Computed properties of CoSnO2 (P63/mmc)

CoSnO2 was built from CrSnO2 (P63/mmc) by replacing Cr by Co.

Method
r2SCAN: meta-GGA DFT (our DFT code), gave the structure
HSE06: hybrid DFT (our DFT code), relaxed for itself
PBEsol: plane-wave DFT (our DFT code), relaxed for itself
LDA+SOC: plane-wave DFT (VASP), at the r2SCAN geometry

Computing times, on virtual CPUs of a shared AMD EPYC server
Method | k-points | One run
r2SCAN (our DFT code) | 15×15×3 | 37 s on 1 CPU
PBEsol (our DFT code) | 15×15×3 | 23 s on 1 CPU
LDA+SOC (VASP) | 15×15×3 | not given
MVS (VASP) | 15×15×3 | not given
r2SCAN (our DFT code, second run) | 15×15×3 | 24 s on 1 CPU
HSE06 (our DFT code) | 12×12×3 | 24 s on 6 CPUs
HISS (our DFT code) | 12×12×3 | 27 s on 6 CPUs
HSE06 (VASP) | 8×8×2 | not given
One run is the wall time to compute the 8-atom cell from scratch, at fixed geometry with those k-points, plus any analysis of its bands, orbitals and charges, which differs between methods.

The properties listed below are for a state with no moment on Co. HSE06 tends to make a metal's bands too wide and its moments too large, so a GGA is often nearer to measurement. The density of states is a broadened average over interpolated bands, and can be 20% or more from the value at the Fermi level itself.

Properties
Formation energy (eV/atom): r2SCAN gives −1.052, HSE06 gives −1.008, PBEsol gives −0.938
Volume per atom (Å³): r2SCAN gives 12.19, HSE06 gives 12.14, PBEsol gives 12.10
Bulk modulus (GPa): HSE06 gives 171, PBEsol gives 163
Density of states at E_F (states/eV per atom): r2SCAN gives 0.15, HSE06 gives 0.09, PBEsol gives 0.23, LDA+SOC gives 0.27
Shear modulus (GPa): PBEsol gives 60
Debye temperature from elasticity (K): PBEsol gives 422
Highest phonon at Γ (cm⁻¹): r2SCAN gives 581, HSE06 gives 615, PBEsol gives 557

It has no band gap in r2SCAN. It has none in HSE06 or HISS either. PBEsol+DMFT in the program w2dynamics has no result, as its Monte Carlo chains stayed in different states.

Stability
At 0 K, r2SCAN finds no imaginary vibration at the zone centre.

Structure
The crystal is hexagonal (P63/mmc). Its primitive cell in POSCAR format:
CoSnO2
1.0
0 -2.5721 1.485
0 2.5721 1.485
-12.7703 0 0
O Co Sn
4 2 2
Direct
0.3333 0.6667 0.0727
0.6667 0.3333 0.9273
0.6667 0.3333 0.5727
0.3333 0.6667 0.4273
0 0 0
0 0 0.5
0.3333 0.6667 0.25
0.6667 0.3333 0.75